Computed properties of AgCoIn2Bi2 (F222)

This crystal was modelled from AgCuIn2Bi2 (F222; itself made from AgIn2 by substitution) by replacing Cu by Pd, then replacing Pd by Co.

We optimised the atoms and lattice with plane-wave r2SCAN, keeping the symmetry. For comparison we relaxed it with the hybrid HSE06 and PBEsol.

Computing times, on virtual CPUs of a shared AMD EPYC server
Method | k-points | One run
r2SCAN | 8×8×8 | 2.2 min on 2 CPUs
PBEsol | 8×8×8 | 2.5 min on 1 CPU
HSE06 | 7×7×7 | 2.1 min on 12 CPUs
One run is the wall time to compute the 6-atom cell from scratch, at fixed geometry with those k-points, plus any analysis of its bands, orbitals and charges, which differs between methods.

r2SCAN tends to overstate a metal's moments. HSE06 tends to make a metal's bands too wide and its moments too large, so a GGA is often nearer to measurement. The spins were started parallel, and another order may lie lower.

The crystal is orthorhombic (F222). Its primitive cell in JSON:
{"lattice_angstrom": [[0.0, 4.9703, 4.8611], [2.8717, 0.0, 4.8611], [2.8717, 4.9703, 0.0]], "species": ["Co", "Ag", "In", "In", "Bi", "Bi"], "fractional": [[0.0, 0.0, 0.0], [0.5, 0.5, 0.5], [0.4164, 0.0836, 0.4164], [0.0836, 0.4164, 0.0836], [0.5846, 0.5846, 0.9154], [0.9154, 0.9154, 0.5846]]}

At 0 K, r2SCAN finds no imaginary vibration at the zone centre, though the machine-learned potential PET-OMat-S finds it unstable, with imaginary vibration in a supercell of 48 atoms (down to 25i cm⁻¹). In r2SCAN it is unstable against its elements.

Property | Method and value
Formation energy (eV/atom) | r2SCAN gives 0.204, HSE06 gives 0.067, PBEsol gives 0.134
Spin moment per atom (μB) | r2SCAN gives 0.26, HSE06 gives 0.32, PBEsol gives 0.07
Volume per atom (Å³) | r2SCAN gives 23.13, HSE06 gives 23.91, PBEsol gives 21.67
Bulk modulus (GPa) | PBEsol gives 75

It has no band gap in r2SCAN, and the states at the Fermi level are mainly In p, Bi p and Co d. It has none in HSE06 either.